Computed properties of Mg2HgZn2Se5 (R3m)

This crystal was derived from Mg2HgZn2S5 (R3m; itself made from ZnS by substitution) by replacing S by Se.

How was it computed?
Structure relaxed by r2SCAN in our DFT code. Also run on that structure: the hybrid HSE06 (VASP).

Computing times, on virtual CPUs of a shared AMD EPYC server
Method | k-points | One run
r2SCAN (our DFT code) | 7×7×7 | 3.4 min on 1 CPU
r2SCAN+D3(BJ) (our DFT code) | 7×7×7 | 90 s on 2 CPUs
HSE06 (VASP) | 4×4×4 | not given
RS-DDH (our DFT code) | 4×4×4 | 49 s on 4 CPUs
One run is the wall time to compute the 10-atom cell from scratch, at fixed geometry with those k-points, plus any analysis of its bands, orbitals and charges, which differs between methods. One run of RS-DDH (our DFT code) leaves out the run for its permittivity.

Spin-orbit coupling is left out of the properties listed below, though the crystal holds Hg. For the thermal conductivity, force constants were fitted to randomly displaced supercells, with k-meshes of their own, for the phonons' Boltzmann equation with three-phonon, four-phonon and isotope scattering. The crystal is perfect, ordered and at its 0 K volume, and conduction and scattering by electrons are left out. With r2SCAN or PBEsol, half of about 90 measured crystals came within a fifth and nine in ten within a factor of 2, not counting the softest and most anharmonic, for which no value is given. Heat that tunnels between modes is added, by Wigner's formula. A random alloy can conduct several times less than an ordered one, and tens of times less if its masses differ widely. A learned potential lacks long-range dipole forces, and is typically 10 to 25% from DFT.

Where are the atoms?
The crystal is trigonal (R3m). Its primitive cell in POSCAR format:
Mg2HgZn2Se5
1.0
4.1516 0 0
-2.0758 -3.5954 0
0 2.3969 -17.0556
Mg Se Zn Hg
2 5 2 1
Direct
0.1302 0.2604 0.3906
0.2704 0.5407 0.8111
0.6833 0.3667 0.05
0.0797 0.1595 0.2392
0.4802 0.9604 0.4407
0.2201 0.4402 0.6603
0.954 0.9081 0.8621
0.7314 0.4628 0.1942
0.0021 0.0041 0.0062
0.5319 0.0638 0.5956

What does the calculation predict?
Property | Method and value
Band gap (eV) | r2SCAN gives 1.08, HSE06 gives 1.55
Formation energy (eV/atom) | r2SCAN gives −0.950
Volume per atom (Å³) | r2SCAN gives 25.46
Mean lattice thermal conductivity at 300 K (W/(m K)) | r2SCAN gives 2.68

In r2SCAN the gap is direct; the valence edge is mainly Se p; the conduction edge is mainly Hg s, Se s and Zn s. vdW-DF3-opt2 typically makes a semiconductor's gap 1.2 eV too narrow. VdW-DF3-opt2 in the program Quantum ESPRESSO disagrees on the band gap, giving 0.48 eV. PBEsol in our DFT code disagrees on the band gap, giving 0.57 eV. Local-orbital PBEsol in the program CP2K has no result, as it failed a test of convergence.

What is known of its stability?
At 0 K, r2SCAN finds no imaginary vibration at the zone centre, though PBEsol in our DFT code finds a vibration that is very soft or unstable.